Relaxed structures: Ba2Ag3InAl4

One point defect at a time was put into Ba2Ag3InAl4: Al vacancy (site 3 of 3); Ba vacancy. The perfect cell has 30 atoms. Its lattice was held, and the atoms relaxed.

Ba2Ag3InAl4 (P-4m2), relaxed in r2SCAN:
{"group": "P-4m2", "cell": {"a": 4.628, "c": 11.319}, "sites": [["Ag", "1a", 0, 0, 0], ["Ag", "2g", 0, 0.5, 0.3783], ["Al", "1c", 0.5, 0.5, 0.5], ["Al", "1d", 0, 0, 0.5], ["Al", "2g", 0, 0.5, 0.1379], ["Ba", "2g", 0, 0.5, 0.7465], ["In", "1b", 0.5, 0.5, 0]]}

Ba2Ag3InAl4 (P-4m2), relaxed in PBEsol:
{"group": "P-4m2", "cell": {"a": 4.577, "c": 11.154}, "sites": [["Ag", "1a", 0, 0, 0], ["Ag", "2g", 0, 0.5, 0.3781], ["Al", "1c", 0.5, 0.5, 0.5], ["Al", "1d", 0, 0, 0.5], ["Al", "2g", 0, 0.5, 0.14], ["Ba", "2g", 0, 0.5, 0.7459], ["In", "1b", 0.5, 0.5, 0]]}

A neutral Al vacancy (site 3 of 3) in Ba2Ag3InAl4 (P-4m2), 30-atom cell, relaxed in r2SCAN:
29
Lattice="4.6277 4.6277 0 -4.6277 9.2555 0 0 0 11.3186" pbc="T T T"
Ag 0 9.255 0.019
Ag 0.009 4.678 0.125
Ag -0.009 13.833 0.125
Al 2.277 9.208 1.525
Al -2.277 9.303 1.525
Al 2.314 4.628 1.583
Ba -0.048 6.976 2.815
Ba 0.048 11.535 2.815
Ba 0 2.314 2.933
Ag 2.314 4.628 4.283
Ag -2.294 9.238 4.283
Ag 2.294 9.273 4.283
Al -0.014 4.889 5.627
Al 2.062 6.961 5.634
Al -2.062 11.55 5.634
Al 0.014 13.622 5.627
Al -2.314 6.942 5.727
Al 0 9.255 5.72
Ag 0 2.314 6.399
Ag -0.066 7.027 7.189
Ag 0.066 11.484 7.189
Ba 2.314 4.628 8.422
Ba -2.161 4.549 8.499
Ba -2.466 9.334 8.499
Al 0.07 7.043 9.831
Al -0.07 11.468 9.831
In 2.113 2.366 11.294
In -2.314 6.942 11.316
In 2.515 6.89 11.294

A neutral Al vacancy (site 3 of 3) in Ba2Ag3InAl4 (P-4m2), 30-atom cell, relaxed in PBEsol:
29
Lattice="4.5771 4.5771 0 -4.5771 9.1542 0 0 0 11.1541" pbc="T T T"
Ag 0 9.154 0.025
Ag 0.007 4.61 0.104
Ag -0.007 13.698 0.104
Al 2.25 9.104 1.525
Al -2.25 9.204 1.525
Al 2.289 4.577 1.58
Ba -0.036 6.889 2.767
Ba 0.036 11.419 2.767
Ba 0 2.289 2.915
Ag 2.289 4.577 4.232
Ag -2.264 9.13 4.202
Ag 2.264 9.179 4.202
Al -0.027 4.814 5.542
Al 2.063 6.899 5.55
Al -2.063 11.41 5.55
Al 0.027 13.494 5.542
Al -2.289 6.866 5.632
Al 0 9.154 5.625
Ag 0 2.289 6.38
Ag -0.061 6.951 7.087
Ag 0.061 11.357 7.087
Ba 2.289 4.577 8.276
Ba -2.138 4.512 8.373
Ba -2.439 9.22 8.373
Al 0.101 6.945 9.699
Al -0.101 11.364 9.699
In 2.004 2.338 11.101
In 2.573 6.816 11.101
In -2.289 6.866 11.151

A neutral Ba vacancy in Ba2Ag3InAl4 (P-4m2), 30-atom cell, relaxed in r2SCAN:
29
Lattice="4.6277 4.6277 0 -4.6277 9.2555 0 0 0 11.3186" pbc="T T T"
Ag 0.045 4.618 0.012
Ag 4.582 4.638 0.012
In -2.314 6.942 0.01
In 2.279 2.375 0.066
In 2.348 6.88 0.066
Al -2.253 4.573 1.569
Al -2.375 9.31 1.569
Al 2.314 4.628 1.711
Ba 0.007 6.942 2.879
Ba -0.007 11.569 2.879
Ag -2.304 9.24 4.24
Ag 2.304 9.271 4.24
Ag 2.314 4.628 4.363
Al 0.049 0.159 5.589
Al 2.161 2.258 5.593
Al -0.049 4.469 5.589
Al -2.314 6.942 5.632
Al 2.467 6.998 5.593
Al 0 9.255 5.632
Ag 0.036 6.908 6.947
Ag -0.036 11.603 6.947
Ag 0 2.314 7.156
Ba -2.325 4.649 8.449
Ba 2.314 4.628 8.406
Ba -2.303 9.234 8.449
Al 0 2.314 9.811
Al 0.027 6.947 9.778
Al -0.027 11.564 9.778
Ag 0 9.255 11.297

A neutral Ba vacancy in Ba2Ag3InAl4 (P-4m2), 30-atom cell, relaxed in PBEsol:
29
Lattice="4.5771 4.5771 0 -4.5771 9.1542 0 0 0 11.1541" pbc="T T T"
In 2.256 2.353 0.047
Ag 0.055 4.566 0.004
Ag 4.523 4.588 0.004
In 2.321 6.801 0.047
In -2.289 6.866 0.009
Al -2.207 4.516 1.558
Al -2.37 9.216 1.558
Al 2.289 4.577 1.7
Ba -0.005 6.883 2.831
Ba 0.005 11.425 2.831
Ag -2.297 4.593 4.18
Ag -2.28 9.139 4.18
Ag 2.289 4.577 4.294
Al 0.043 0.09 5.533
Al 2.197 2.238 5.529
Al -0.043 4.487 5.533
Al 2.38 6.916 5.529
Al -2.289 6.866 5.56
Al 0 9.154 5.564
Ag 0.02 6.849 6.888
Ag -0.02 11.459 6.888
Ag 0 2.289 7.001
Ba -2.295 4.594 8.328
Ba 2.289 4.577 8.274
Ba -2.282 9.137 8.328
Al 0 2.289 9.622
Al 0.024 6.87 9.604
Al -0.024 11.438 9.604
Ag 0 9.154 11.138
